Relaxed structures: Ru4Rh

The amount of Au in Ru4Rh was varied, by putting it in place of one Ru atom (site 4 of 4) in cells of 30 and 10 atoms. In each cell the atoms and the lattice relaxed.

Ru4Rh (P-3m1), relaxed in HSE06:
{"group": "P-3m1", "cell": {"a": 2.685, "c": 21.232}, "sites": [["Rh", "2d", "1/3", "2/3", 0.0528], ["Ru", "2d", "1/3", "2/3", 0.251], ["Ru", "2d", "1/3", "2/3", 0.4505], ["Ru", "2d", "1/3", "2/3", 0.6492], ["Ru", "2d", "1/3", "2/3", 0.8464]]}

Au substituting for Ru (site 4 of 4) in Ru4Rh (P-3m1), 4.17% Au, relaxed in r2SCAN:
{"group": "P31m", "cell": {"a": 4.69, "c": 21.506}, "sites": [["Au", "1a", 0, 0, 0.45], ["Rh", "1a", 0, 0, 0.0518], ["Rh", "2b", "1/3", "2/3", 0.0513], ["Rh", "3c", 0, 0.3333, 0.9479], ["Ru", "1a", 0, 0, 0.2494], ["Ru", "1a", 0, 0, 0.6505], ["Ru", "1a", 0, 0, 0.848], ["Ru", "2b", "1/3", "2/3", 0.2486], ["Ru", "2b", "1/3", "2/3", 0.4505], ["Ru", "2b", "1/3", "2/3", 0.6517], ["Ru", "2b", "1/3", "2/3", 0.8486], ["Ru", "3c", 0, 0.3334, 0.1514], ["Ru", "3c", 0, 0.334, 0.7505], ["Ru", "3c", 0, 0.3379, 0.5535], ["Ru", "3c", 0, 0.3381, 0.3463]]}

Au substituting for Ru (site 4 of 4) in Ru4Rh (P-3m1), 4.17% Au, relaxed in PBEsol:
{"group": "P31m", "cell": {"a": 4.668, "c": 21.416}, "sites": [["Au", "1a", 0, 0, 0.45], ["Rh", "1a", 0, 0, 0.0516], ["Rh", "2b", "1/3", "2/3", 0.0511], ["Rh", "3c", 0, 0.3333, 0.9481], ["Ru", "1a", 0, 0, 0.2494], ["Ru", "1a", 0, 0, 0.6505], ["Ru", "1a", 0, 0, 0.8482], ["Ru", "2b", "1/3", "2/3", 0.2486], ["Ru", "2b", "1/3", "2/3", 0.4504], ["Ru", "2b", "1/3", "2/3", 0.6516], ["Ru", "2b", "1/3", "2/3", 0.8488], ["Ru", "3c", 0, 0.3335, 0.1512], ["Ru", "3c", 0, 0.3339, 0.7505], ["Ru", "3c", 0, 0.3377, 0.5533], ["Ru", "3c", 0, 0.3379, 0.3466]]}

Au substituting for Ru (site 4 of 4) in Ru4Rh (P-3m1), 4.17% Au, relaxed in HSE06:
{"group": "P31m", "cell": {"a": 4.658, "c": 21.356}, "sites": [["Au", "1a", 0, 0, 0.4499], ["Rh", "1a", 0, 0, 0.0522], ["Rh", "2b", "1/3", "2/3", 0.0516], ["Rh", "3c", 0, 0.3335, 0.9473], ["Ru", "1a", 0, 0, 0.2495], ["Ru", "1a", 0, 0, 0.6503], ["Ru", "1a", 0, 0, 0.8474], ["Ru", "2b", "1/3", "2/3", 0.2486], ["Ru", "2b", "1/3", "2/3", 0.451], ["Ru", "2b", "1/3", "2/3", 0.652], ["Ru", "2b", "1/3", "2/3", 0.8485], ["Ru", "3c", 0, 0.3335, 0.1518], ["Ru", "3c", 0, 0.3343, 0.7503], ["Ru", "3c", 0, 0.338, 0.5538], ["Ru", "3c", 0, 0.3382, 0.3458]]}

Au substituting for Ru (site 4 of 4) in Ru4Rh (P-3m1), 12.5% Au, relaxed in r2SCAN:
10
Lattice="2.7192 0 0 -1.3596 2.3549 0 0 0 21.7921" pbc="T T T"
Rh 0 1.57 1.088
Ru 1.36 0.785 3.234
Ru 0 1.57 5.329
Ru 1.36 0.785 7.375
Au 0 1.57 9.805
Ru 1.36 0.785 12.234
Ru 0 1.57 14.288
Ru 1.36 0.785 16.419
Ru 0 1.57 18.531
Rh 1.36 0.785 20.658

Au substituting for Ru (site 4 of 4) in Ru4Rh (P-3m1), 12.5% Au, relaxed in PBEsol:
10
Lattice="2.7061 0 0 -1.3531 2.3436 0 0 0 21.6669" pbc="T T T"
Rh 0 1.562 1.081
Ru 1.353 0.781 3.22
Ru 0 1.562 5.309
Ru 1.353 0.781 7.353
Au 0 1.562 9.748
Ru 1.353 0.781 12.142
Ru 0 1.562 14.194
Ru 1.353 0.781 16.318
Ru 0 1.562 18.424
Rh 1.353 0.781 20.544

Au substituting for Ru (site 4 of 4) in Ru4Rh (P-3m1), 12.5% Au, relaxed in HSE06:
10
Lattice="2.7001 0 0 -1.3501 2.3384 0 0 0 21.705" pbc="T T T"
Rh 0 1.559 1.096
Ru 1.35 0.779 3.236
Ru 0 1.559 5.307
Ru 1.35 0.779 7.33
Au 0 1.559 9.773
Ru 1.35 0.779 12.215
Ru 0 1.559 14.242
Ru 1.35 0.779 16.345
Ru 0 1.559 18.427
Rh 1.35 0.779 20.554
